Crystal record: Ir2Pd2CoNi3Si4 (Pmm2)

Ir2Pd2CoNi3Si4 was derived from IrPdNi2Si2 (P4mm) by replacing 25% of the Ni by Co in an ordered pattern, then rearranging the Co and Ni atoms into a pattern of space group Amm2.

Our DFT code relaxed the cell in r2SCAN, with our DFT code's soft PAW datasets, plane waves to 500 eV, Gaussian smearing of 0.1 eV. That geometry also served for the hybrid HSE06 (our DFT code). A copy was also relaxed with PBEsol (our DFT code).

Computing times, on virtual CPUs of a shared AMD EPYC server
Method | k-points | One run
r2SCAN (our DFT code) | 5×6×6 | 3.2 min on 2 CPUs
r2SCAN (VASP) | 5×6×6 | not given
PBEsol (our DFT code) | 5×6×6 | 1.8 min on 2 CPUs
r2SCAN (our DFT code, second run) | 5×6×6 | 1.9 min on 2 CPUs
HSE06 (our DFT code) | 5×6×6 | 2.2 min on 16 CPUs
One run is the wall time to compute the 24-atom cell from scratch, at fixed geometry with those k-points, plus any analysis of its bands, orbitals and charges, which differs between methods.

The properties listed below are for a state with no moment on Co or Ni. HSE06 tends to make a metal's bands too wide and its moments too large, so a GGA is often nearer to measurement. The density of states is a broadened average over interpolated bands, and can be 20% or more from the value at the Fermi level itself.

{"space_group": "Pmm2 (No. 25)", "abc_angstrom": [3.502, 7.005, 6.029], "angles": [90, 90, 90], "sites": [["Si", "2g", 0, 0.2533, 0.2464], ["Si", "1d", 0.5, 0.5, 0.7568], ["Si", "1c", 0.5, 0, 0.7514], ["Co", "1b", 0, 0.5, 0.9967], ["Ni", "1a", 0, 0, 0.0027], ["Ni", "2h", 0.5, 0.2486, 0.9996], ["Pd", "1d", 0.5, 0.5, 0.3657], ["Pd", "1c", 0.5, 0, 0.3607], ["Ir", "2g", 0, 0.2455, 0.6404]]}

Formation energy (eV/atom): r2SCAN gives −0.544, PBEsol gives −0.617
Volume per atom (Å³): r2SCAN gives 12.32, PBEsol gives 12.22
Density of states within 0.4 eV of E_F (states/eV per atom): r2SCAN gives 0.51, HSE06 gives 0.33, PBEsol gives 0.56

It has no band gap in r2SCAN, and the states at the Fermi level are mainly Ni d, Co d and Ir d. It has none in HSE06 either.

At 0 K, the machine-learned potential SevenNet-0 finds no imaginary vibration at the zone centre. In r2SCAN another ordering, of space group Fmm2, lies 4 meV/atom lower.